Relaxed structures: WVS4

In WVS4, one V atom in 6 was replaced by Sc or Cr. All runs used one cell of 36 atoms, in which the atoms and the lattice relaxed.

WVS4 (P-3m1), spin-polarized, relaxed in r2SCAN+D3(BJ):
{"group": "P-3m1", "cell": {"a": 3.168, "c": 24.432}, "sites": [["S", "2d", "1/3", "2/3", 0.3162], ["S", "2d", "1/3", "2/3", 0.4371], ["S", "2d", "1/3", "2/3", 0.8095], ["S", "2d", "1/3", "2/3", 0.9372], ["V", "2d", "1/3", "2/3", 0.6233], ["W", "2d", "1/3", "2/3", 0.1266]]}

WVS4 (P-3m1), spin-polarized, relaxed in r2SCAN+rVV10:
{"group": "P-3m1", "cell": {"a": 3.172, "c": 24.63}, "sites": [["S", "2d", "1/3", "2/3", 0.3163], ["S", "2d", "1/3", "2/3", 0.4365], ["S", "2d", "1/3", "2/3", 0.8103], ["S", "2d", "1/3", "2/3", 0.937], ["V", "2d", "1/3", "2/3", 0.6236], ["W", "2d", "1/3", "2/3", 0.1263]]}

WVS4 (P-3m1), spin-polarized, relaxed in HSE06+D3(BJ):
{"group": "P-3m1", "cell": {"a": 3.116, "c": 23.584}, "sites": [["S", "2d", "1/3", "2/3", 0.314], ["S", "2d", "1/3", "2/3", 0.4387], ["S", "2d", "1/3", "2/3", 0.8075], ["S", "2d", "1/3", "2/3", 0.94], ["V", "2d", "1/3", "2/3", 0.6237], ["W", "2d", "1/3", "2/3", 0.1262]]}

Sc substituting for V in WVS4 (P-3m1), 1 in 6, spin-polarized, relaxed in r2SCAN+D3(BJ):
{"group": "P31m", "cell": {"a": 5.542, "c": 24.328}, "sites": [["S", "1a", 0, 0, 0.0631], ["S", "1a", 0, 0, 0.1905], ["S", "1a", 0, 0, 0.5627], ["S", "1a", 0, 0, 0.6837], ["S", "2b", "1/3", "2/3", 0.063], ["S", "2b", "1/3", "2/3", 0.1903], ["S", "2b", "1/3", "2/3", 0.5629], ["S", "2b", "1/3", "2/3", 0.6837], ["S", "3c", 0, 0.6377, 0.3146], ["S", "3c", 0, 0.6387, 0.4386], ["S", "3c", 0, 0.6667, 0.8098], ["S", "3c", 0, 0.6667, 0.9371], ["Sc", "1a", 0, 0, 0.3764], ["V", "2b", "1/3", "2/3", 0.3769], ["V", "3c", 0, 0.6667, 0.6232], ["W", "1a", 0, 0, 0.8734], ["W", "2b", "1/3", "2/3", 0.8735], ["W", "3c", 0, 0.6666, 0.1267]]}

Sc substituting for V in WVS4 (P-3m1), 1 in 6, spin-polarized, relaxed in rVV10:
{"group": "P31m", "cell": {"a": 5.619, "c": 24.45}, "sites": [["S", "1a", 0, 0, 0.0623], ["S", "1a", 0, 0, 0.191], ["S", "1a", 0, 0, 0.5626], ["S", "1a", 0, 0, 0.6842], ["S", "2b", "1/3", "2/3", 0.0622], ["S", "2b", "1/3", "2/3", 0.1908], ["S", "2b", "1/3", "2/3", 0.5628], ["S", "2b", "1/3", "2/3", 0.6843], ["S", "3c", 0, 0.6389, 0.3144], ["S", "3c", 0, 0.6394, 0.4394], ["S", "3c", 0, 0.6667, 0.8087], ["S", "3c", 0, 0.6667, 0.9374], ["Sc", "1a", 0, 0, 0.3767], ["V", "2b", "1/3", "2/3", 0.3772], ["V", "3c", 0, 0.6667, 0.6234], ["W", "1a", 0, 0, 0.873], ["W", "2b", "1/3", "2/3", 0.873], ["W", "3c", 0, 0.6666, 0.1266]]}

Sc substituting for V in WVS4 (P-3m1), 1 in 6, spin-polarized, relaxed in r2SCAN+rVV10:
{"group": "P31m", "cell": {"a": 5.549, "c": 24.505}, "sites": [["S", "1a", 0, 0, 0.3165], ["S", "1a", 0, 0, 0.4368], ["S", "1a", 0, 0, 0.8102], ["S", "1a", 0, 0, 0.9367], ["S", "2b", "1/3", "2/3", 0.3164], ["S", "2b", "1/3", "2/3", 0.4366], ["S", "2b", "1/3", "2/3", 0.8103], ["S", "2b", "1/3", "2/3", 0.9368], ["S", "3c", 0, 0.3333, 0.0631], ["S", "3c", 0, 0.3333, 0.1896], ["S", "3c", 0, 0.3618, 0.562], ["S", "3c", 0, 0.3618, 0.6853], ["Sc", "1a", 0, 0, 0.6237], ["V", "2b", "1/3", "2/3", 0.6235], ["V", "3c", 0, 0.3333, 0.3766], ["W", "1a", 0, 0, 0.1263], ["W", "2b", "1/3", "2/3", 0.1263], ["W", "3c", 0, 0.3334, 0.8735]]}

Sc substituting for V in WVS4 (P-3m1), 1 in 6, spin-polarized, relaxed in HSE06+D3(BJ):
{"group": "P31m", "cell": {"a": 5.455, "c": 23.438}, "sites": [["S", "1a", 0, 0, 0.0604], ["S", "1a", 0, 0, 0.1928], ["S", "1a", 0, 0, 0.5609], ["S", "1a", 0, 0, 0.6858], ["S", "2b", "1/3", "2/3", 0.0604], ["S", "2b", "1/3", "2/3", 0.1925], ["S", "2b", "1/3", "2/3", 0.5612], ["S", "2b", "1/3", "2/3", 0.6858], ["S", "3c", 0, 0.6371, 0.4404], ["S", "3c", 0, 0.6374, 0.3124], ["S", "3c", 0, 0.6666, 0.8075], ["S", "3c", 0, 0.6667, 0.9398], ["Sc", "1a", 0, 0, 0.3764], ["V", "2b", "1/3", "2/3", 0.3765], ["V", "3c", 0, 0.6667, 0.6234], ["W", "1a", 0, 0, 0.8737], ["W", "2b", "1/3", "2/3", 0.8737], ["W", "3c", 0, 0.6667, 0.1265]]}

Cr substituting for V in WVS4 (P-3m1), 1 in 6, spin-polarized, relaxed in r2SCAN+D3(BJ):
{"group": "P31m", "cell": {"a": 5.481, "c": 24.38}, "sites": [["Cr", "1a", 0, 0, 0.6233], ["S", "1a", 0, 0, 0.3166], ["S", "1a", 0, 0, 0.4379], ["S", "1a", 0, 0, 0.8088], ["S", "1a", 0, 0, 0.9368], ["S", "2b", "1/3", "2/3", 0.3166], ["S", "2b", "1/3", "2/3", 0.438], ["S", "2b", "1/3", "2/3", 0.8088], ["S", "2b", "1/3", "2/3", 0.9368], ["S", "3c", 0, 0.3333, 0.1907], ["S", "3c", 0, 0.3333, 0.0626], ["S", "3c", 0, 0.335, 0.5634], ["S", "3c", 0, 0.3351, 0.6831], ["V", "2b", "1/3", "2/3", 0.6232], ["V", "3c", 0, 0.3333, 0.3773], ["W", "1a", 0, 0, 0.1266], ["W", "2b", "1/3", "2/3", 0.1266], ["W", "3c", 0, 0.3333, 0.8728]]}

Cr substituting for V in WVS4 (P-3m1), 1 in 6, spin-polarized, relaxed in rVV10:
{"group": "P31m", "cell": {"a": 5.553, "c": 24.487}, "sites": [["Cr", "1a", 0, 0, 0.6227], ["S", "1a", 0, 0, 0.3165], ["S", "1a", 0, 0, 0.4385], ["S", "1a", 0, 0, 0.8078], ["S", "1a", 0, 0, 0.9374], ["S", "2b", "1/3", "2/3", 0.3165], ["S", "2b", "1/3", "2/3", 0.4386], ["S", "2b", "1/3", "2/3", 0.8078], ["S", "2b", "1/3", "2/3", 0.9374], ["S", "3c", 0, 0.3311, 0.6832], ["S", "3c", 0, 0.3312, 0.5626], ["S", "3c", 0, 0.3333, 0.0622], ["S", "3c", 0, 0.3333, 0.1918], ["V", "2b", "1/3", "2/3", 0.6228], ["V", "3c", 0, 0.3333, 0.3777], ["W", "1a", 0, 0, 0.127], ["W", "2b", "1/3", "2/3", 0.127], ["W", "3c", 0, 0.3333, 0.8726]]}

Cr substituting for V in WVS4 (P-3m1), 1 in 6, spin-polarized, relaxed in r2SCAN+rVV10:
{"group": "P31m", "cell": {"a": 5.488, "c": 24.561}, "sites": [["Cr", "1a", 0, 0, 0.3765], ["S", "1a", 0, 0, 0.0635], ["S", "1a", 0, 0, 0.1906], ["S", "1a", 0, 0, 0.5626], ["S", "1a", 0, 0, 0.6832], ["S", "2b", "1/3", "2/3", 0.0635], ["S", "2b", "1/3", "2/3", 0.1907], ["S", "2b", "1/3", "2/3", 0.5625], ["S", "2b", "1/3", "2/3", 0.6832], ["S", "3c", 0, 0.6649, 0.317], ["S", "3c", 0, 0.665, 0.436], ["S", "3c", 0, 0.6667, 0.9372], ["S", "3c", 0, "2/3", 0.81], ["V", "2b", "1/3", "2/3", 0.3766], ["V", "3c", 0, 0.6667, 0.6228], ["W", "1a", 0, 0, 0.8736], ["W", "2b", "1/3", "2/3", 0.8736], ["W", "3c", 0, 0.6667, 0.127]]}

Cr substituting for V in WVS4 (P-3m1), 1 in 6, spin-polarized, relaxed in HSE06+D3(BJ):
{"group": "P31m", "cell": {"a": 5.396, "c": 23.543}, "sites": [["Cr", "1a", 0, 0, 0.6237], ["S", "1a", 0, 0, 0.3142], ["S", "1a", 0, 0, 0.4392], ["S", "1a", 0, 0, 0.807], ["S", "1a", 0, 0, 0.9397], ["S", "2b", "1/3", "2/3", 0.3142], ["S", "2b", "1/3", "2/3", 0.4392], ["S", "2b", "1/3", "2/3", 0.807], ["S", "2b", "1/3", "2/3", 0.9397], ["S", "3c", 0, 0.3333, 0.0599], ["S", "3c", 0, 0.3333, 0.1926], ["S", "3c", 0, 0.3389, 0.5619], ["S", "3c", 0, 0.3389, 0.6855], ["V", "2b", "1/3", "2/3", 0.6237], ["V", "3c", 0, 0.3333, 0.3767], ["W", "1a", 0, 0, 0.1262], ["W", "2b", "1/3", "2/3", 0.1262], ["W", "3c", 0, 0.3333, 0.8734]]}
